Relaxed structures: Sc3In2N5

A uniaxial stress strained Sc3In2N5 along [0001]. Positive strain is tensile. Indices refer to the conventional cell of the ordered crystal (R-3m). On the cubic axes of the simpler crystal in which Sc and In aren't told apart, [0001] is of the type <111>. The atoms and the rest of the lattice relaxed, so that the only stress is the imposed one.

Sc3In2N5 (R-3m), -2% uniaxial strain along [0001], relaxed in PBEsol (VASP):
{"group": "R-3m", "cell": {"a": 3.236, "c": 38.395}, "sites": [["In", "6c", 0, 0, 0.2014], ["N", "3b", 0, 0, 0.5], ["N", "6c", 0, 0, 0.097], ["N", "6c", 0, 0, 0.3006], ["Sc", "3a", 0, 0, 0], ["Sc", "6c", 0, 0, 0.3989]]}

Sc3In2N5 (R-3m), -1% uniaxial strain along [0001], relaxed in PBEsol (VASP):
{"group": "R-3m", "cell": {"a": 3.228, "c": 38.787}, "sites": [["In", "6c", 0, 0, 0.2014], ["N", "3b", 0, 0, 0.5], ["N", "6c", 0, 0, 0.097], ["N", "6c", 0, 0, 0.3006], ["Sc", "3a", 0, 0, 0], ["Sc", "6c", 0, 0, 0.3989]]}

Sc3In2N5 (R-3m), +1% uniaxial strain along [0001], relaxed in PBEsol (VASP):
{"group": "R-3m", "cell": {"a": 3.215, "c": 39.57}, "sites": [["In", "6c", 0, 0, 0.2014], ["N", "3b", 0, 0, 0.5], ["N", "6c", 0, 0, 0.097], ["N", "6c", 0, 0, 0.3006], ["Sc", "3a", 0, 0, 0], ["Sc", "6c", 0, 0, 0.3988]]}

Sc3In2N5 (R-3m), +2% uniaxial strain along [0001], relaxed in PBEsol (VASP):
{"group": "R-3m", "cell": {"a": 3.21, "c": 39.962}, "sites": [["In", "6c", 0, 0, 0.2014], ["N", "3b", 0, 0, 0.5], ["N", "6c", 0, 0, 0.097], ["N", "6c", 0, 0, 0.3007], ["Sc", "3a", 0, 0, 0], ["Sc", "6c", 0, 0, 0.3988]]}

Sc3In2N5 (R-3m), +2% uniaxial strain along [0001], other dimensions held, relaxed in PBEsol (VASP):
{"group": "R-3m", "cell": {"a": 3.222, "c": 39.962}, "sites": [["In", "6c", 0, 0, 0.2014], ["N", "3b", 0, 0, 0.5], ["N", "6c", 0, 0, 0.097], ["N", "6c", 0, 0, 0.3007], ["Sc", "3a", 0, 0, 0], ["Sc", "6c", 0, 0, 0.3988]]}
